Relaxed structures: ScRhCoSi2

One point defect at a time was put into ScRhCoSi2: Si-on-Co antisite; Rh-on-Co antisite. The perfect cell has 25 atoms. Its lattice was held, and the atoms relaxed.

ScRhCoSi2 (I-4m2), relaxed in PBEsol (GPAW):
{"group": "I-4m2", "cell": {"a": 3.844, "c": 9.716}, "sites": [["Co", "2c", 0, 0.5, 0.25], ["Rh", "2d", 0, 0.5, 0.75], ["Sc", "2a", 0, 0, 0], ["Si", "4e", 0, 0, 0.3797]]}

A neutral Si-on-Co antisite in ScRhCoSi2 (I-4m2), 25-atom cell, relaxed in r2SCAN (VASP):
{"group": "I-4", "cell": {"a": 8.634, "c": 9.71}, "sites": [["Co", "8g", 0.0998, 0.6996, 0.498], ["Rh", "2b", 0, 0, 0.5], ["Rh", "8g", 0.0956, 0.7078, 0.002], ["Sc", "2d", 0, 0.5, 0.75], ["Sc", "8g", 0.0973, 0.1992, 0.2551], ["Si", "2a", 0, 0, 0], ["Si", "4f", 0, 0.5, 0.1287], ["Si", "8g", 0.1012, 0.2032, 0.6247], ["Si", "8g", 0.1063, 0.213, 0.8606]]}

A neutral Si-on-Co antisite in ScRhCoSi2 (I-4m2), 25-atom cell, relaxed in PBEsol (GPAW):
{"group": "I-4", "cell": {"a": 8.595, "c": 9.716}, "sites": [["Co", "8g", 0.0997, 0.6995, 0.4976], ["Rh", "2b", 0, 0, 0.5], ["Rh", "8g", 0.0952, 0.7083, 0.0025], ["Sc", "2d", 0, 0.5, 0.75], ["Sc", "8g", 0.0971, 0.1988, 0.2549], ["Si", "2a", 0, 0, 0], ["Si", "4f", 0, 0.5, 0.1295], ["Si", "8g", 0.101, 0.2037, 0.6248], ["Si", "8g", 0.1066, 0.2141, 0.8595]]}

A neutral Rh-on-Co antisite in ScRhCoSi2 (I-4m2), 25-atom cell, relaxed in r2SCAN (VASP):
{"group": "I-4", "cell": {"a": 8.634, "c": 9.71}, "sites": [["Co", "8g", 0.0991, 0.7009, 0.4986], ["Rh", "2a", 0, 0, 0], ["Rh", "2b", 0, 0, 0.5], ["Rh", "8g", 0.1011, 0.6973, 0.0004], ["Sc", "2d", 0, 0.5, 0.75], ["Sc", "8g", 0.0995, 0.2005, 0.2504], ["Si", "4f", 0, 0.5, 0.1296], ["Si", "8g", 0.0995, 0.1997, 0.6293], ["Si", "8g", 0.1032, 0.2073, 0.8701]]}

A neutral Rh-on-Co antisite in ScRhCoSi2 (I-4m2), 25-atom cell, relaxed in PBEsol (GPAW):
{"group": "I-4", "cell": {"a": 8.595, "c": 9.716}, "sites": [["Co", "8g", 0.0991, 0.701, 0.4982], ["Rh", "2a", 0, 0, 0], ["Rh", "2b", 0, 0, 0.5], ["Rh", "8g", 0.1011, 0.6973, 0.0005], ["Sc", "2d", 0, 0.5, 0.75], ["Sc", "8g", 0.0994, 0.2003, 0.2502], ["Si", "4f", 0, 0.5, 0.1304], ["Si", "8g", 0.0992, 0.1998, 0.63], ["Si", "8g", 0.1033, 0.2077, 0.8694]]}
